Relaxed structures: LaNbO4

One point defect at a time was put into LaNbO4: Nb vacancy; La vacancy; Cu interstitial. The perfect cell has 24 atoms. Its lattice was held, and the atoms relaxed.

LaNbO4 (P2/c), relaxed in PBEsol:
{"group": "P2/c", "cell": {"a": 5.277, "b": 5.664, "c": 5.456, "beta": 96.4}, "sites": [["La", "2e", 0, 0.2392, 0.75], ["Nb", "2f", 0.5, 0.313, 0.25], ["O", "4g", 0.2598, 0.097, 0.1132], ["O", "4g", 0.2747, 0.4412, 0.4862]]}

A neutral Nb vacancy in LaNbO4 (P2/c), 24-atom cell, spin-polarized, relaxed in PBEsol:
23
Lattice="4.6893 0 5.4044 -5.277 5.6637 0.0199 -5.277 -5.6637 0.0199" pbc="T T T"
O -6.802 0.124 0.047
O -3.716 2.876 0.204
O -6.792 -3.389 0.372
O -9.344 0.529 0.535
O -3.958 0.298 0.611
Nb -7.88 1.671 1.147
La -5.424 -1.519 1.376
La -0.147 -1.293 1.356
Nb -2.968 1.671 1.605
O -6.89 0.298 2.141
O -1.504 0.529 2.217
O -4.056 -3.389 2.38
O -1.855 -2.788 2.528
O -4.046 0.124 2.705
O -4.225 2.668 2.729
O -1.786 3.107 2.847
O 0.979 -0.489 3.369
La -0.597 -4.241 4.035
La -0.285 1.423 4.101
Nb -3.079 3.94 4.078
O 3.416 -0.489 4.748
O 0.905 -2.556 5.29
O -1.934 2.668 5.428

A neutral La vacancy in LaNbO4 (P2/c), 24-atom cell, spin-polarized, relaxed in PBEsol:
23
Lattice="4.6893 0 5.4044 -5.277 5.6637 0.0199 -5.277 -5.6637 0.0199" pbc="T T T"
O -6.688 -3.158 0.079
O -6.868 2.518 0.123
O -3.822 3.253 0.119
O -3.705 0.434 0.694
O -9.335 0.523 0.673
La -5.348 -1.296 1.259
Nb -2.785 -4.019 1.366
Nb -2.785 1.94 1.366
La -0.223 -1.296 1.473
O -1.866 0.434 2.038
O -6.79 0.523 2.099
O -3.98 -3.146 2.629
O -1.749 3.253 2.613
O -4.159 2.506 2.673
O -1.903 -2.533 2.82
O 1.193 -0.537 3.226
O -4.412 -0.597 3.356
Nb -2.951 3.925 3.963
La -5.718 1.324 4.088
Nb -3.207 -1.739 4.194
O 3.53 -0.597 4.78
O -2.074 -0.537 4.911
O 1.021 -2.533 5.316
